Relaxed structures: HfTaC2

In HfTaC2, every Hf atom was replaced by Ti, V, Zr or Nb. Each began in the structure of HfTaC2, and the atoms and the lattice relaxed within its symmetry.

HfTaC2 (R-3m), relaxed in PBEsol (VASP):
{"group": "R-3m", "cell": {"a": 3.196, "c": 31.323}, "sites": [["C", "3a", 0, 0, 0], ["C", "3b", 0, 0, 0.5], ["C", "6c", 0, 0, 0.2528], ["Hf", "6c", 0, 0, 0.1241], ["Ta", "6c", 0, 0, 0.3736]]}

TiTaC2 (R-3m), relaxed in PBEsol (VASP):
{"group": "R-3m", "cell": {"a": 3.099, "c": 30.216}, "sites": [["C", "3a", 0, 0, 0], ["C", "3b", 0, 0, 0.5], ["C", "6c", 0, 0, 0.2482], ["Ta", "6c", 0, 0, 0.3766], ["Ti", "6c", 0, 0, 0.1266]]}

VTaC2 (R-3m), relaxed in PBEsol (VASP):
{"group": "R-3m", "cell": {"a": 3.051, "c": 29.496}, "sites": [["C", "3a", 0, 0, 0], ["C", "3b", 0, 0, 0.5], ["C", "6c", 0, 0, 0.2447], ["Ta", "6c", 0, 0, 0.378], ["V", "6c", 0, 0, 0.1279]]}

VTaC2 (R-3m), relaxed in PBE (SIESTA):
{"group": "R-3m", "cell": {"a": 3.081, "c": 29.809}, "sites": [["C", "3a", 0, 0, 0], ["C", "3b", 0, 0, 0.5], ["C", "6c", 0, 0, 0.2452], ["Ta", "6c", 0, 0, 0.3778], ["V", "6c", 0, 0, 0.1278]]}

ZrTaC2 (R-3m), relaxed in PBEsol (VASP):
{"group": "R-3m", "cell": {"a": 3.216, "c": 31.585}, "sites": [["C", "3a", 0, 0, 0], ["C", "3b", 0, 0, 0.5], ["C", "6c", 0, 0, 0.2542], ["Ta", "6c", 0, 0, 0.3733], ["Zr", "6c", 0, 0, 0.1237]]}

NbTaC2 (R-3m), relaxed in PBEsol (VASP):
{"group": "R-3m", "cell": {"a": 3.144, "c": 30.798}, "sites": [["C", "3a", 0, 0, 0], ["C", "3b", 0, 0, 0.5], ["C", "6c", 0, 0, 0.2504], ["Nb", "6c", 0, 0, 0.125], ["Ta", "6c", 0, 0, 0.3752]]}

NbTaC2 (R-3m), held on the lattice of HfTaC2, relaxed in PBEsol (VASP):
{"group": "R-3m", "cell": {"a": 3.195, "c": 31.342}, "sites": [["C", "3a", 0, 0, 0], ["C", "3b", 0, 0, 0.5], ["C", "6c", 0, 0, 0.2506], ["Nb", "6c", 0, 0, 0.125], ["Ta", "6c", 0, 0, 0.3752]]}

NbTaC2 (R-3m), held on the lattice of HfTaC2, relaxed in PBE (SIESTA):
{"group": "R-3m", "cell": {"a": 3.227, "c": 31.616}, "sites": [["C", "3a", 0, 0, 0], ["C", "3b", 0, 0, 0.5], ["C", "6c", 0, 0, 0.2508], ["Nb", "6c", 0, 0, 0.125], ["Ta", "6c", 0, 0, 0.3752]]}
